Relaxed structures: Pt2B

The amount of Li in Pt2B was varied, by putting it in place of one Pt atom in cells of 24 and 6 atoms. In each cell the atoms and the lattice relaxed.

Pt2B (P63/mmc), relaxed in LDA (Quantum ESPRESSO):
{"group": "P6_3/mmc", "cell": {"a": 2.877, "c": 10.275}, "sites": [["B", "2c", "1/3", "2/3", 0.25], ["Pt", "4f", "1/3", "2/3", 0.615]]}

Pt2B (P63/mmc), relaxed in TM (VASP):
{"group": "P6_3/mmc", "cell": {"a": 2.894, "c": 10.36}, "sites": [["B", "2c", "1/3", "2/3", 0.25], ["Pt", "4f", "1/3", "2/3", 0.6152]]}

Li substituting for Pt in Pt2B (P63/mmc), 6.25% Li, relaxed in r2SCAN (our DFT code):
{"group": "P3m1", "cell": {"a": 5.87, "c": 10.273}, "sites": [["B", "1a", 0, 0, 0.252], ["B", "1c", "2/3", "1/3", 0.7534], ["B", "3d", 0.1768, 0.3536, 0.7536], ["B", "3d", 0.5014, 0.0028, 0.2516], ["Li", "1a", 0, 0, 0.5919], ["Pt", "1a", 0, 0, 0.8475], ["Pt", "1c", "2/3", "1/3", 0.1206], ["Pt", "1c", "2/3", "1/3", 0.3886], ["Pt", "3d", 0.1673, 0.3346, 0.1165], ["Pt", "3d", 0.1685, 0.337, 0.3857], ["Pt", "3d", 0.5005, 0.001, 0.6183], ["Pt", "3d", 0.5017, 0.0033, 0.8896]]}

Li substituting for Pt in Pt2B (P63/mmc), 6.25% Li, relaxed in PBEsol (our DFT code):
{"group": "P3m1", "cell": {"a": 5.807, "c": 10.273}, "sites": [["B", "1a", 0, 0, 0.2526], ["B", "1c", "2/3", "1/3", 0.7527], ["B", "3d", 0.1754, 0.3508, 0.7529], ["B", "3d", 0.5009, 0.0019, 0.2512], ["Li", "1a", 0, 0, 0.5936], ["Pt", "1a", 0, 0, 0.8538], ["Pt", "1c", "2/3", "1/3", 0.1189], ["Pt", "1c", "2/3", "1/3", 0.3883], ["Pt", "3d", 0.1666, 0.3333, 0.1155], ["Pt", "3d", 0.1684, 0.3368, 0.3868], ["Pt", "3d", 0.5004, 0.0007, 0.6172], ["Pt", "3d", 0.5013, 0.0027, 0.8898]]}

Li substituting for Pt in Pt2B (P63/mmc), 6.25% Li, relaxed in r2SCAN+SOC (our DFT code):
{"group": "P3m1", "cell": {"a": 5.862, "c": 10.26}, "sites": [["B", "1a", 0, 0, 0.2523], ["B", "1c", "2/3", "1/3", 0.7526], ["B", "3d", 0.1758, 0.3517, 0.7534], ["B", "3d", 0.5014, 0.0028, 0.2515], ["Li", "1a", 0, 0, 0.5924], ["Pt", "1a", 0, 0, 0.8506], ["Pt", "1c", "2/3", "1/3", 0.12], ["Pt", "1c", "2/3", "1/3", 0.3885], ["Pt", "3d", 0.167, 0.3341, 0.1163], ["Pt", "3d", 0.1686, 0.3372, 0.386], ["Pt", "3d", 0.5004, 0.0008, 0.6179], ["Pt", "3d", 0.5015, 0.003, 0.8895]]}

Li substituting for Pt in Pt2B (P63/mmc), 6.25% Li, relaxed in TM (VASP):
{"group": "P3m1", "cell": {"a": 5.795, "c": 10.29}, "sites": [["B", "1a", 0, 0, 0.2526], ["B", "1c", "2/3", "1/3", 0.7526], ["B", "3d", 0.1749, 0.3497, 0.7524], ["B", "3d", 0.5008, 0.0017, 0.2512], ["Li", "1a", 0, 0, 0.5947], ["Pt", "1a", 0, 0, 0.8565], ["Pt", "1c", "2/3", "1/3", 0.1183], ["Pt", "1c", "2/3", "1/3", 0.388], ["Pt", "3d", 0.1665, 0.333, 0.1153], ["Pt", "3d", 0.1682, 0.3364, 0.3871], ["Pt", "3d", 0.5005, 0.001, 0.6169], ["Pt", "3d", 0.5012, 0.0024, 0.8895]]}

Li substituting for Pt in Pt2B (P63/mmc), 6.25% Li, relaxed in HSE06 (our DFT code):
{"group": "P3m1", "cell": {"a": 5.839, "c": 10.278}, "sites": [["B", "1a", 0, 0, 0.252], ["B", "1c", "2/3", "1/3", 0.7545], ["B", "3d", 0.1771, 0.3541, 0.7535], ["B", "3d", 0.5017, 0.0034, 0.2517], ["Li", "1a", 0, 0, 0.5919], ["Pt", "1a", 0, 0, 0.8476], ["Pt", "1c", "2/3", "1/3", 0.121], ["Pt", "1c", "2/3", "1/3", 0.3882], ["Pt", "3d", 0.1673, 0.3346, 0.1166], ["Pt", "3d", 0.1684, 0.3368, 0.3854], ["Pt", "3d", 0.5005, 0.001, 0.6187], ["Pt", "3d", 0.5016, 0.0033, 0.8891]]}

Li substituting for Pt in Pt2B (P63/mmc), 25% Li, relaxed in r2SCAN (our DFT code) (doubtful):
6
Lattice="3.0595 0 0 -1.5298 2.6496 0 0 0 9.6153" pbc="T T T"
Pt 1.53 0.883 1.096
B 0 1.766 2.43
Pt 1.53 0.883 3.778
Li 0 1.766 5.755
B 1.53 0.883 7.416
Pt 0 1.766 8.371

Li substituting for Pt in Pt2B (P63/mmc), 25% Li, relaxed in PBEsol (our DFT code):
6
Lattice="3.021 0 0 -1.5105 2.6162 0 0 0 9.5979" pbc="T T T"
Pt 1.51 0.872 1.094
B 0 1.744 2.435
Pt 1.51 0.872 3.789
Li 0 1.744 5.755
B 1.51 0.872 7.358
Pt 0 1.744 8.363

Li substituting for Pt in Pt2B (P63/mmc), 25% Li, relaxed in LDA (Quantum ESPRESSO):
6
Lattice="2.9953 0 0 -1.4977 2.594 0 0 0 9.4363" pbc="T T T"
Pt 1.498 0.865 1.079
B 0 1.729 2.41
Pt 1.498 0.865 3.763
Li 0 1.729 5.659
B 1.498 0.865 7.19
Pt 0 1.729 8.209

Li substituting for Pt in Pt2B (P63/mmc), 25% Li, relaxed in r2SCAN+SOC (our DFT code):
6
Lattice="3.0552 0 0 -1.5276 2.6459 0 0 0 9.6241" pbc="T T T"
Pt 1.528 0.882 1.09
B 0 1.764 2.435
Pt 1.528 0.882 3.776
Li 0 1.764 5.759
B 1.528 0.882 7.43
Pt 0 1.764 8.382

Li substituting for Pt in Pt2B (P63/mmc), 25% Li, relaxed in TM (VASP):
6
Lattice="2.9912 0 0 -1.4956 2.5904 0 0 0 9.6734" pbc="T T T"
Pt 1.496 0.863 1.1
B 0 1.727 2.456
Pt 1.496 0.863 3.825
Li 0 1.727 5.855
B 1.496 0.863 7.354
Pt 0 1.727 8.43

Li substituting for Pt in Pt2B (P63/mmc), 25% Li, relaxed in HSE06 (our DFT code):
6
Lattice="3.0454 0 0 -1.5227 2.6374 0 0 0 9.6263" pbc="T T T"
Pt 1.523 0.879 1.104
B 0 1.758 2.434
Pt 1.523 0.879 3.78
Li 0 1.758 5.752
B 1.523 0.879 7.429
Pt 0 1.758 8.379
